Relaxed structures: TiWN

One point defect at a time was put into TiWN: Ti vacancy; W vacancy. The perfect cell has 27 atoms. Its lattice was held, and the atoms relaxed.

A neutral Ti vacancy in TiWN (P3m1), 27-atom cell, relaxed in PBEsol (VASP):
{"group": "R3m", "cell": {"a": 8.941, "c": 13.972}, "sites": [["N", "9b", 0.2207, 0.4414, 0.9473], ["N", "9b", 0.2211, 0.4421, 0.2821], ["N", "9b", 0.2222, 0.4444, 0.6115], ["Ti", "3a", 0, 0, 0.3598], ["Ti", "3a", 0, 0, 0.6926], ["Ti", "18c", 0.006, 0.3379, 0.6937], ["W", "9b", 0.106, 0.553, 0.8611], ["W", "9b", 0.1089, 0.2178, 0.5248], ["W", "9b", 0.1094, 0.2188, 0.8594]]}

A neutral W vacancy in TiWN (P3m1), 27-atom cell, relaxed in PBEsol (VASP):
{"group": "R3m", "cell": {"a": 8.941, "c": 13.972}, "sites": [["N", "9b", 0.1064, 0.5532, 0.3909], ["N", "9b", 0.1096, 0.5548, 0.0577], ["N", "9b", 0.1099, 0.555, 0.7255], ["Ti", "9b", 0.2166, 0.1083, 0.8017], ["Ti", "9b", 0.2196, 0.1098, 0.138], ["Ti", "9b", 0.2215, 0.4429, 0.1403], ["W", "3a", 0, 0, 0.3042], ["W", "3a", 0, 0, 0.9708], ["W", "18c", 0.0001, 0.3325, 0.6376]]}
